Relaxed structures: MoN

In MoN, one Mo atom in 16 (site 1 of 2) was replaced by La, Gd or Er. All runs used one cell of 32 atoms, in which the atoms and the lattice relaxed.

La substituting for Mo (site 1 of 2) in MoN (P63/mmc), 1 in 16, relaxed in PBEsol:
{"group": "P-3m1", "cell": {"a": 5.734, "c": 11.446}, "sites": [["La", "1a", 0, 0, 0], ["Mo", "1b", 0, 0, 0.5], ["Mo", "2c", 0, 0, 0.2565], ["Mo", "3e", 0, 0.5, 0], ["Mo", "3f", 0, 0.5, 0.5], ["Mo", "6i", 0.0019, 0.501, 0.2551], ["N", "2d", "1/3", "2/3", 0.6281], ["N", "2d", "1/3", "2/3", 0.8702], ["N", "6i", 0.1669, 0.3337, 0.3743], ["N", "6i", 0.1756, 0.3513, 0.142]]}

Gd substituting for Mo (site 1 of 2) in MoN (P63/mmc), 1 in 16, spin-polarized, relaxed in PBEsol:
{"group": "P-3m1", "cell": {"a": 5.708, "c": 11.378}, "sites": [["Gd", "1a", 0, 0, 0], ["Mo", "1b", 0, 0, 0.5], ["Mo", "2c", 0, 0, 0.2534], ["Mo", "3e", 0, 0.5, 0], ["Mo", "3f", 0, 0.5, 0.5], ["Mo", "6i", 0.0021, 0.501, 0.253], ["N", "2d", "1/3", "2/3", 0.6289], ["N", "2d", "1/3", "2/3", 0.8708], ["N", "6i", 0.1667, 0.3334, 0.3729], ["N", "6i", 0.1727, 0.3453, 0.1371]]}
